Relaxed structures: Ga4Al2AsSb5

In Ga4Al2AsSb5, a fraction x of the Ga atoms was replaced by In. Every composition used one cell of 12 atoms with 4 of these sites, and the atoms and the lattice relaxed.

InGa3Al2AsSb5 (P1), relaxed in PBEsol (VASP):
12
Lattice="7.4899 -0.0001 -0.0002 4.9996 5.5776 -0.0013 -2.5102 -1.1225 8.2205" pbc="T T T"
Sb 6.496 2.43 0.032
Ga 1.439 1.717 0.717
Sb 10.22 3.914 1.487
Ga 5.226 3.374 2.169
Sb 1.443 0.065 2.782
Al 4.011 -0.334 3.465
As 5.196 1.778 4.103
Al 7.543 1.252 4.718
Sb 8.999 3.386 5.358
Ga 4.001 2.831 6.057
Sb 0.086 -0.437 6.783
In 7.716 4.525 7.533

InGa3Al2AsSb5 (P1), relaxed in r2SCAN (VASP):
12
Lattice="7.5119 -0.002 0.0005 5.0129 5.5959 -0.0007 -2.5165 -1.1257 8.2463" pbc="T T T"
Sb 6.516 2.438 0.034
Ga 1.445 1.727 0.721
Sb 10.252 3.929 1.495
Ga 5.244 3.385 2.18
Sb 1.449 0.067 2.794
Al 4.024 -0.339 3.477
As 5.214 1.775 4.116
Al 7.562 1.253 4.733
Sb 9.021 3.394 5.372
Ga 4.01 2.841 6.075
Sb 0.084 -0.436 6.802
In 7.738 4.54 7.556

In2Ga2Al2AsSb5 (P1), relaxed in HSE06 (VASP):
12
Lattice="7.5947 -0.0056 -0.0081 5.0655 5.6497 -0.0045 -2.5532 -1.133 8.3317" pbc="T T T"
Sb 6.444 2.328 0.047
In 1.483 1.754 0.732
Sb 10.385 4.126 1.454
Ga 5.271 3.404 2.189
Sb 1.484 0.004 2.895
Al 4.061 -0.346 3.506
As 5.306 1.729 4.077
Al 7.672 1.266 4.772
Sb 8.97 3.514 5.475
In 4.025 2.858 6.124
Sb 0.269 -0.422 6.85
Ga 7.811 4.59 7.626

In2Ga2Al2AsSb5 (P1), relaxed in PBEsol (VASP):
12
Lattice="7.576 -0.0019 -0.0093 5.0558 5.6323 -0.0064 -2.5488 -1.1319 8.3179" pbc="T T T"
Sb 6.428 2.323 0.045
In 1.479 1.746 0.731
Sb 10.366 4.114 1.446
Ga 5.259 3.394 2.179
Sb 1.477 -0.002 2.887
Al 4.052 -0.34 3.499
As 5.29 1.734 4.065
Al 7.65 1.265 4.762
Sb 8.948 3.508 5.468
In 4.015 2.85 6.113
Sb 0.273 -0.423 6.843
Ga 7.797 4.573 7.615

In2Ga2Al2AsSb5 (P1), relaxed in r2SCAN (VASP):
12
Lattice="7.6017 -0.0037 -0.0101 5.0716 5.6527 -0.0069 -2.5579 -1.1356 8.3478" pbc="T T T"
Sb 6.448 2.33 0.046
In 1.484 1.754 0.733
Sb 10.399 4.131 1.454
Ga 5.276 3.405 2.188
Sb 1.484 0 2.9
Al 4.066 -0.342 3.513
As 5.312 1.731 4.078
Al 7.675 1.267 4.778
Sb 8.975 3.519 5.484
In 4.027 2.858 6.132
Sb 0.271 -0.424 6.864
Ga 7.82 4.591 7.641

In3GaAl2AsSb5 (P1), relaxed in PBEsol (VASP):
12
Lattice="7.6444 -0.0091 -0.0064 5.0961 5.6973 -0.0057 -2.5675 -1.1453 8.4062" pbc="T T T"
In 1.511 1.776 0.712
Sb 10.342 4.211 1.421
In 5.303 3.443 2.202
Sb 1.535 0.121 2.954
Al 4.083 -0.357 3.57
As 5.355 1.675 4.204
Al 7.727 1.268 4.862
Sb 9.029 3.52 5.529
In 4.047 2.874 6.184
Sb 0.283 -0.452 6.911
Ga 7.853 4.614 7.651
Sb 3.959 1.138 8.368

In3GaAl2AsSb5 (P1), relaxed in r2SCAN (VASP):
12
Lattice="7.6718 -0.0123 -0.0053 5.1119 5.72 -0.0045 -2.5749 -1.1486 8.4366" pbc="T T T"
In 1.515 1.786 0.715
Sb 10.377 4.229 1.432
In 5.323 3.455 2.214
Sb 1.545 0.124 2.968
Al 4.1 -0.359 3.586
As 5.38 1.67 4.221
Al 7.756 1.27 4.879
Sb 9.057 3.532 5.549
In 4.061 2.883 6.204
Sb 0.282 -0.451 6.933
Ga 7.875 4.635 7.68
Sb 3.973 1.14 8.398

In4Al2AsSb5 (C2), relaxed in PBEsol (VASP):
{"group": "C2", "cell": {"a": 14.081, "b": 6.309, "c": 8.969, "beta": 108.41}, "sites": [["Al", "4c", 0.1576, 0.1805, 0.5745], ["As", "2b", 0, 0.3931, 0.5], ["In", "4c", 0.0024, 0.6562, 0.2675], ["In", "4c", 0.1674, 0.1611, 0.0885], ["Sb", "2a", 0, 0.4233, 0], ["Sb", "4c", 0.1644, 0.9298, 0.8186], ["Sb", "4c", 0.1748, 0.9143, 0.3522]]}

In4Al2AsSb5 (C2), relaxed in r2SCAN (VASP):
{"group": "C2", "cell": {"a": 14.128, "b": 6.338, "c": 9.007, "beta": 108.37}, "sites": [["Al", "4c", 0.1575, 0.1803, 0.5743], ["As", "2b", 0, 0.3914, 0.5], ["In", "4c", 0.0026, 0.6559, 0.2679], ["In", "4c", 0.1675, 0.1615, 0.0885], ["Sb", "2a", 0, 0.4234, 0], ["Sb", "4c", 0.1641, 0.9303, 0.818], ["Sb", "4c", 0.1752, 0.9146, 0.3525]]}
